Relaxed structures: NbAs2

Films of NbAs2 with (100) faces were cut to different thicknesses. Each has the bulk's composition, and bare surfaces. The in-plane lattice was held at the bulk's, and all atoms relaxed.

The (100) surface of NbAs2 (C2/m), 4.1 Å film, relaxed in PBEsol (GPAW):
6
Lattice="3.362 0 0 0 7.7699 0 0 0 15.5226" pbc="T T F"
As 1.681 6.933 6.108
As 0 3.218 6.869
Nb 0 0.381 7.683
Nb 1.681 5.097 7.84
As 1.681 2.26 8.654
As 0 6.315 9.415
